Relaxed structures: FeRhNi6

One point defect at a time was put into FeRhNi6: Ni vacancy (site 1 of 2); Ni vacancy (site 2 of 2). The perfect cell has 24 atoms. Its lattice was held, and the atoms relaxed.

FeRhNi6 (P-6m2), spin-polarized, relaxed in r2SCAN:
{"group": "P-6m2", "cell": {"a": 5.033, "c": 4.088}, "sites": [["Fe", "1a", 0, 0, 0], ["Ni", "3j", 0.5013, 0.0025, 0], ["Ni", "3k", 0.3395, 0.1697, 0.5], ["Rh", "1d", "1/3", "2/3", 0.5]]}

FeRhNi6 (P-6m2), spin-polarized, relaxed in PBEsol:
{"group": "P-6m2", "cell": {"a": 5.002, "c": 4.061}, "sites": [["Fe", "1a", 0, 0, 0], ["Ni", "3j", 0.5021, 0.0043, 0], ["Ni", "3k", 0.3361, 0.1681, 0.5], ["Rh", "1d", "1/3", "2/3", 0.5]]}

A neutral Ni vacancy (site 1 of 2) in FeRhNi6 (P-6m2), 24-atom cell, spin-polarized, relaxed in r2SCAN:
23
Lattice="5.0326 0 4.088 -2.5163 4.3584 4.088 -2.5163 -4.3584 4.088" pbc="T T T"
Fe -2.479 -4.279 4.093
Ni 1.26 -2.18 4.114
Fe -0.05 -0.072 4.083
Ni 2.513 -0.011 4.116
Ni 1.246 2.149 4.072
Ni -1.25 2.188 4.06
Ni -1.237 -3.622 6.114
Ni 1.223 -3.615 6.13
Rh -2.472 -1.476 6.054
Ni -0.006 -1.476 6.117
Ni -3.757 0.743 6.147
Ni -1.29 0.748 6.134
Ni 1.277 0.734 6.135
Ni 3.752 0.739 6.132
Rh -0.002 2.907 6.132
Ni 2.519 2.885 6.129
Rh 2.559 -1.48 6.21
Ni -2.514 2.883 6.15
Ni 1.204 -2.19 8.178
Ni -2.515 -0.001 8.15
Fe 0 0 8.176
Ni 2.498 0.052 8.174
Ni 1.278 2.205 8.192

A neutral Ni vacancy (site 1 of 2) in FeRhNi6 (P-6m2), 24-atom cell, spin-polarized, relaxed in PBEsol:
23
Lattice="5.002 0 4.061 -2.501 4.3318 4.061 -2.501 -4.3318 4.061" pbc="T T T"
Ni 1.249 2.136 4.049
Ni -1.248 2.171 4.035
Fe -2.472 -4.263 4.067
Ni 1.237 -2.17 4.086
Fe -0.045 -0.06 4.055
Ni 2.498 -0.005 4.087
Rh -2.459 -1.465 6.014
Ni -1.235 -3.601 6.082
Ni 1.23 -3.601 6.093
Ni -0.007 -1.459 6.08
Ni -3.742 0.735 6.103
Ni -1.268 0.735 6.09
Ni 1.259 0.722 6.09
Ni 3.746 0.725 6.091
Ni -2.501 2.87 6.101
Rh -0.002 2.889 6.091
Ni 2.505 2.881 6.093
Rh 2.541 -1.47 6.169
Ni 1.199 -2.176 8.124
Ni -2.504 0.014 8.097
Fe -0.004 0.002 8.122
Ni 2.484 0.049 8.12
Ni 1.275 2.182 8.134

A neutral Ni vacancy (site 2 of 2) in FeRhNi6 (P-6m2), 24-atom cell, spin-polarized, relaxed in r2SCAN:
23
Lattice="5.0326 0 4.088 -2.5163 4.3584 4.088 -2.5163 -4.3584 4.088" pbc="T T T"
Ni -1.244 -2.19 4.081
Fe 0.009 -0.005 4.088
Ni 2.52 0.015 4.096
Ni -1.268 2.183 4.088
Ni 1.275 2.172 4.095
Ni -1.219 -3.61 6.125
Rh -2.515 -1.454 6.132
Ni 0.001 -1.498 6.139
Rh 2.478 -1.511 6.13
Ni -3.742 0.738 6.129
Ni 1.268 0.74 6.145
Ni 3.731 0.7 6.127
Ni -1.257 0.777 6.138
Ni -2.523 2.891 6.12
Ni 2.523 2.872 6.135
Rh 0.031 2.968 6.134
Ni 1.247 -2.201 8.177
Ni -2.503 0.021 8.175
Fe -0.018 0.009 8.224
Ni 2.508 0.006 8.176
Ni -1.27 2.168 8.168
Ni 1.254 2.182 8.176
Fe -0.017 0.011 12.216

A neutral Ni vacancy (site 2 of 2) in FeRhNi6 (P-6m2), 24-atom cell, spin-polarized, relaxed in PBEsol:
23
Lattice="5.002 0 4.061 -2.501 4.3318 4.061 -2.501 -4.3318 4.061" pbc="T T T"
Ni -1.23 -2.179 4.056
Fe 0.004 -0.002 4.061
Ni 2.504 0.018 4.066
Ni -1.265 2.166 4.064
Ni 1.272 2.155 4.066
Ni -1.227 -3.6 6.082
Ni 0.003 -1.469 6.1
Rh 2.463 -1.509 6.091
Rh -2.501 -1.444 6.091
Ni -3.733 0.727 6.09
Ni 1.253 0.727 6.103
Ni 3.726 0.694 6.09
Ni -1.239 0.758 6.093
Ni -2.504 2.883 6.08
Ni 2.506 2.87 6.093
Rh 0.038 2.953 6.092
Ni 1.235 -2.195 8.12
Ni -2.483 0.028 8.124
Ni 2.493 0.012 8.119
Ni -1.264 2.154 8.117
Ni 1.254 2.164 8.122
Fe -0.023 0.012 8.165
Fe -0.022 0.014 12.14
